Relaxed structures: Ti8C5

In Ti8C5, one C atom in 10 (site 2 of 3) was replaced by B or N. All runs used one cell of 26 atoms, in which the atoms and the lattice relaxed.

B substituting for C (site 2 of 3) in Ti8C5 (R-3m), 1 in 10, relaxed in PBE:
{"group": "R-3m", "cell": {"a": 6.167, "c": 29.792}, "sites": [["B", "3a", 0, 0, 0], ["C", "3b", 0, 0, 0.5], ["C", "6c", 0, 0, 0.2495], ["C", "9d", 0, 0.5, 0.5], ["C", "9e", 0, 0.5, 0], ["Ti", "6c", 0, 0, 0.1276], ["Ti", "6c", 0, 0, 0.372], ["Ti", "18h", 0.0094, 0.5047, 0.8725], ["Ti", "18h", 0.0163, 0.5081, 0.3736]]}

N substituting for C (site 2 of 3) in Ti8C5 (R-3m), 1 in 10, relaxed in PBE:
{"group": "R-3m", "cell": {"a": 6.113, "c": 29.739}, "sites": [["C", "3a", 0, 0, 0], ["C", "6c", 0, 0, 0.2497], ["C", "9d", 0, 0.5, 0.5], ["C", "9e", 0, 0.5, 0], ["N", "3b", 0, 0, 0.5], ["Ti", "6c", 0, 0, 0.1277], ["Ti", "6c", 0, 0, 0.372], ["Ti", "18h", 0.0079, 0.504, 0.8726], ["Ti", "18h", 0.0093, 0.5046, 0.3729]]}
